Relaxed structures: VS

Films of VS with (001) faces were cut to different thicknesses. Each has the bulk's composition, and bare surfaces. The in-plane lattice was held at the bulk's, and all atoms relaxed.

The (001) surface of VS (Pnma), 5.7 Å film, relaxed in PBEsol (VASP):
8
Lattice="5.7702 0 0 0 3.1523 0 0 0 17.8516" pbc="T T F"
S 4.328 2.364 6.559
V 2.968 0.788 7.729
V 5.688 0.788 7.729
S 1.442 2.364 8.32
S 4.328 0.788 9.532
V 0.083 2.364 10.122
V 2.803 2.364 10.122
S 1.443 0.788 11.292

The (001) surface of VS (Pnma), 8.6 Å film, relaxed in PBEsol (VASP):
12
Lattice="5.7702 0 0 0 3.1523 0 0 0 20.7108" pbc="T T F"
S 4.286 2.364 6.613
V 2.905 0.788 7.77
V 5.668 0.788 7.768
S 1.401 2.364 8.441
S 4.286 0.788 9.483
V 2.843 2.364 10.354
V 5.728 2.364 10.356
S 1.401 0.788 11.228
S 4.286 2.364 12.27
V 0.02 0.788 12.941
V 2.783 0.788 12.942
S 1.401 2.364 14.098

The (001) surface of VS (Pnma), 11.4 Å film, relaxed in PBEsol (VASP):
16
Lattice="5.7702 0 0 0 3.1523 0 0 0 23.57" pbc="T T F"
S 4.326 2.364 6.665
V 2.947 0.788 7.842
V 5.704 0.788 7.842
S 1.441 2.364 8.461
S 4.326 0.788 9.542
V 0.013 2.364 10.352
V 2.871 2.364 10.351
S 1.442 0.788 11.338
S 4.328 2.364 12.232
V 2.899 0.788 13.219
V 5.758 0.788 13.218
S 1.444 2.364 14.028
S 4.329 0.788 15.109
V 0.066 2.364 15.728
V 2.823 2.364 15.728
S 1.445 0.788 16.905
